Trigonal YNi2O6 from first principles

YNi2O6 was derived from YMn2O6 (P-31m) by replacing Mn by Ni.

How was it computed?
The geometry is from r2SCAN (VASP, 520 eV cutoff) under symmetry constraints. Single-point runs followed with RPA@r2SCAN (VASP). Values from PBEsol (VASP) follow a separate relaxation.

Computing times, on virtual CPUs of a shared Intel Xeon server
Method | k-points | One run
r2SCAN (VASP) | 7×7×6 | 6.3 min on 2 CPUs
PBEsol (VASP) | 7×7×6 | 4.6 min on 1 CPU
TPSS (VASP) | 7×7×6 | 6.6 min on 2 CPUs
RPA@r2SCAN (VASP) | n/a | 49 min on 16 CPUs
One run is the wall time to compute the 9-atom cell from scratch, at fixed geometry with those k-points, plus any analysis of its bands, orbitals and charges, which differs between methods. The RPA's time for a cell covers about twenty starts of its program, on the primitive cell and several k-meshes, which count as one run.

r2SCAN often misses the gap of magnetic compounds like this one. The RPA's numerical error is about 5 meV per atom in a crystal with a clear gap and 15 in one without (40 in a magnetic metal), or at times three times that, so it doesn't resolve smaller differences. Its formation energies count from magnetic elements whose own energies can be 0.1 to 0.2 eV per atom off. Optical values are for the mean permittivity over polarisations, from direct transitions, broadened by 0.1 eV or more, and lack excitons, local fields and phonons. They have a k-mesh of their own (10×10×8), which can leave them a few per cent off. Where d or f shells are partly filled, semilocal DFT can put their empty levels several eV too low, or make an insulator a metal, and the spectrum is then far off. The spins were started parallel, and another order may lie lower.

Where are the atoms?
Trigonal, P-31m (No. 162), with a = 4.810 Å, c = 4.883 Å
O 6k (0, 0.3690, 0.289)
Ni 2d (1/3, 2/3, 1/2)
Y 1a (0, 0, 0)

What does the calculation predict?
Property | Method and value
Formation energy (eV/atom) | r2SCAN gives −1.623, PBEsol gives −1.483, RPA@r2SCAN gives −1.476
Spin moment per atom (μB) | r2SCAN gives 0.11, PBEsol gives 0.06
Volume per atom (Å³) | r2SCAN gives 10.87, PBEsol gives 10.75
Reflectance at 589 nm (%) | r2SCAN gives 33.9, PBEsol gives 36.9

It has no band gap in r2SCAN, and the states at the Fermi level are mainly O p and Ni d. The hybrid HSE06 in the program VASP has no result, as it failed a test of convergence.

What is known of its stability?
At 0 K, the machine-learned potential PET-OMat-S finds no imaginary vibration in a supercell of 72 atoms.